Monoclinic In2Ga6Sb5N3 from first principles

This crystal was derived from InGa3N4 (Pmn21; itself made from GaN by substitution) by replacing 62.5% of the N by P in an ordered pattern, then replacing P by Sb.

Our DFT code relaxed the cell in r2SCAN, with our DFT code's soft PAW datasets, plane waves to 500 eV, Gaussian smearing of 0.1 eV. A copy was also relaxed with the machine-learned potential PET-OMAD-S.

Computing times, on virtual CPUs of a shared Intel Xeon (Granite Rapids) server
Method | k-points | One run
r2SCAN (our DFT code) | 5×8×2 | 2.8 min on 4 CPUs
r2SCAN (VASP) | 5×8×2 | not given
LAK (VASP) | 5×8×2 | not given
HSE06 (our DFT code) | 3×5×1 | 4 min on 4 CPUs
PET-OMAD-S | n/a | under 1 s on 1 CPU
One run is the wall time to compute the 16-atom cell from scratch, at fixed geometry with those k-points, plus any analysis of its bands, orbitals and charges, which differs between methods.

An atom moved by 1.4 Å as the cell relaxed, so its bonds may not be those that it was built with. The cell's proportions changed by 37% as it relaxed. The density of states is a broadened average over interpolated bands, and can be 20% or more from the value at the Fermi level itself.

The crystal is monoclinic (Pm). Its primitive cell in fractional coordinates:
a, b, c = 6.989, 3.225, 15.1 Å; α, β, γ = 90°, 86.2°, 90°
Sb 0.6398 0.5 0.5119
Sb 0.204 0 0.5002
Sb 0.6346 0 0.1732
Sb 0.1669 0 0.0475
Sb 0.177 0.5 0.7852
N 0.063 0.5 0.2801
N 0.6605 0.5 0.9395
N 0.6506 0 0.752
Ga 0.9612 0.5 0.4029
Ga 0.4456 0 0.6627
Ga 0.0009 0 0.2174
Ga 0.9484 0.5 0.9367
Ga 0.5634 0 0.0033
Ga 0.5892 0.5 0.8163
In 0.3907 0.5 0.3193
In 0.9041 0 0.6519

Property | r2SCAN | PET-OMAD-S
Formation energy (eV/atom) | −0.009 | −0.009
Volume per atom (Å³) | 21.23 | 20.85
Density of states within 0.4 eV of E_F (states/eV per atom) | 0.26 | n/a

It has no band gap in r2SCAN.

At 0 K, PET-OMAD-S finds it unstable, with imaginary vibration at the zone centre (down to 60i cm⁻¹).